LaFe5 (P6/mmm)

This crystal was modelled from LaCo5 (P6/mmm) by replacing Co by Cu, then replacing Cu by Fe.

How was it computed?
r2SCAN: meta-GGA DFT (VASP), gave the structure
PBEsol: plane-wave DFT (VASP), relaxed for itself
PET-OMat-S: machine-learned potential, relaxed for itself
LDA: plane-wave DFT (Quantum ESPRESSO), at the r2SCAN geometry

Computing times, on virtual CPUs of a shared Intel Xeon server
Method | k-points | One run
r2SCAN (VASP) | 8×8×9 | not given
r2SCAN (GPAW) | 8×8×9 | 3 min on 8 CPUs
PBEsol (VASP) | 8×8×9 | not given
LDA (Quantum ESPRESSO) | 8×8×9 | not given
PET-OMat-S | n/a | under 1 s on 1 CPU
One run is the wall time to compute the 6-atom cell from scratch, at fixed geometry with those k-points, plus any analysis of its bands, orbitals and charges, which differs between methods.

r2SCAN tends to overstate a metal's moments. The density of states is a broadened average over interpolated bands, and can be 20% or more from the value at the Fermi level itself. Bulk LaFe5 was computed with parallel spins. At its relaxed geometry under PBEsol, the lower of two antiparallel starts ends about 50 meV per magnetic atom higher, and no other order was tried. That test may not hold for r2SCAN, which finds much larger moments.

Where are the atoms?
Hexagonal, P6/mmm (No. 191), with a = 5.290 Å, c = 3.925 Å
Fe 2c (1/3, 2/3, 0), 3g (0, 1/2, 1/2)
La 1a (0, 0, 0)

What is known of its stability?
At 0 K, PBEsol finds no imaginary vibration at the zone centre. In r2SCAN it is unstable against its elements.

What does the calculation predict?
Property | r2SCAN | PBEsol | PET-OMat-S | LDA
Formation energy (eV/atom) | 0.114 | 0.094 | 0.059 | n/a
Spin moment per atom (μB) | 2.03 | 1.60 | n/a | 1.85
Volume per atom (Å³) | 15.86 | 14.28 | 15.44 | n/a
Bulk modulus (GPa) | n/a | n/a | 91 | n/a
Density of states at E_F (states/eV per atom) | 0.86 | 1.19 | n/a | 1.19
Highest phonon at Γ (cm⁻¹) | n/a | 298 | 266 | n/a

It has no band gap in r2SCAN, and the states at the Fermi level are mainly Fe d.